Relaxed structures: Ga3AsSb2

Biaxial strain was applied to Ga3AsSb2 in the (001) plane. Positive strain is tensile. The atoms and the rest of the lattice relaxed, so that the only stress is the imposed one.

Ga3AsSb2 (I-4m2), +1.5% biaxial strain in the (001) plane, relaxed in LDA (GPAW):
{"group": "I-4m2", "cell": {"a": 4.251, "c": 17.401}, "sites": [["As", "2d", 0, 0.5, 0.75], ["Ga", "2a", 0, 0, 0], ["Ga", "4e", 0, 0, 0.3261], ["Sb", "4f", 0, 0.5, 0.087]]}

Ga3AsSb2 (I-4m2), +3% biaxial strain in the (001) plane, relaxed in LDA (GPAW):
{"group": "I-4m2", "cell": {"a": 4.313, "c": 17.137}, "sites": [["As", "2d", 0, 0.5, 0.75], ["Ga", "2a", 0, 0, 0], ["Ga", "4e", 0, 0, 0.326], ["Sb", "4f", 0, 0.5, 0.0871]]}

Ga3AsSb2 (I-4m2), +4.5% biaxial strain in the (001) plane, relaxed in LDA (GPAW):
{"group": "I-4m2", "cell": {"a": 4.376, "c": 16.862}, "sites": [["As", "2d", 0, 0.5, 0.75], ["Ga", "2a", 0, 0, 0], ["Ga", "4e", 0, 0, 0.3259], ["Sb", "4f", 0, 0.5, 0.0872]]}

Ga3AsSb2 (I-4m2), +4.5% biaxial strain in the (001) plane, other dimensions held, relaxed in LDA (GPAW):
{"group": "I-4m2", "cell": {"a": 4.376, "c": 17.664}, "sites": [["As", "2d", 0, 0.5, 0.75], ["Ga", "2a", 0, 0, 0], ["Ga", "4e", 0, 0, 0.3264], ["Sb", "4f", 0, 0.5, 0.0869]]}
